Relaxed structures: NiCl2

Sheets with different numbers of (0001) layers were taken from layered NiCl2, stacked as in the bulk. Each sheet stands free in vacuum, and its atoms and in-plane lattice relaxed.

A sheet of NiCl2 (R-3m), 1 layer, spin-polarized, relaxed in rev-vdW-DF2 (VASP):
3
Lattice="3.4429 0 0 -1.7214 2.9816 0 0 0 15.6212" pbc="T T F"
Cl 0 1.988 6.494
Ni 0 0 7.811
Cl 1.721 0.994 9.127

A sheet of NiCl2 (R-3m), 2 layers, spin-polarized, relaxed in rev-vdW-DF2 (VASP):
6
Lattice="3.4444 0 0 -1.7222 2.983 0 0 0 21.2749" pbc="T T F"
Cl 0 1.989 6.466
Ni 0 0 7.782
Cl 1.722 0.994 9.096
Cl 0 0 12.179
Ni 1.722 0.994 13.493
Cl 0 1.989 14.809

A sheet of NiCl2 (R-3m), 3 layers, spin-polarized, relaxed in rev-vdW-DF2 (VASP):
9
Lattice="3.445 0 0 -1.7225 2.9835 0 0 0 26.9286" pbc="T T F"
Cl 0 1.989 6.438
Ni 0 0 7.753
Cl 1.723 0.994 9.067
Cl 0 0 12.15
Ni 1.723 0.994 13.464
Cl 0 1.989 14.778
Cl 1.723 0.994 17.862
Ni 0 1.989 19.175
Cl 0 0 20.491
